Relaxed structures: Ge4TeSe3

One point defect at a time was put into Ge4TeSe3: Ge vacancy (3-fold site); Te vacancy. The perfect cell has 32 atoms. Its lattice was held, and the atoms relaxed.

A neutral Ge vacancy (3-fold site) in Ge4TeSe3 (R3m), 32-atom cell, relaxed in PBEsol (GPAW):
{"group": "R3m", "cell": {"a": 15.935, "c": 10.036}, "sites": [["Ge", "9b", 0.0013, 0.5006, 0.2404], ["Ge", "9b", 0.0766, 0.1532, 0.9266], ["Ge", "9b", 0.1743, 0.0872, 0.5829], ["Ge", "18c", 0.0124, 0.2539, 0.2568], ["Se", "9b", 0.0868, 0.1736, 0.3976], ["Se", "9b", 0.1658, 0.0829, 0.0596], ["Se", "18c", 0.0859, 0.4176, 0.3898], ["Te", "3a", 0, 0, 0.7272], ["Te", "9b", 0.0009, 0.5005, 0.7263]]}

A neutral Te vacancy in Ge4TeSe3 (R3m), 32-atom cell, relaxed in PBEsol (GPAW):
{"group": "R3m", "cell": {"a": 15.935, "c": 10.036}, "sites": [["Ge", "3a", 0, 0, 0.2581], ["Ge", "9b", 0.0011, 0.5006, 0.2574], ["Ge", "9b", 0.063, 0.126, 0.9074], ["Ge", "9b", 0.1759, 0.088, 0.578], ["Ge", "18c", 0.01, 0.257, 0.2534], ["Se", "9b", 0.0846, 0.1692, 0.3931], ["Se", "9b", 0.1657, 0.0828, 0.0655], ["Se", "18c", 0.0846, 0.4175, 0.3936], ["Te", "9b", 0.1678, 0.3357, 0.0649]]}
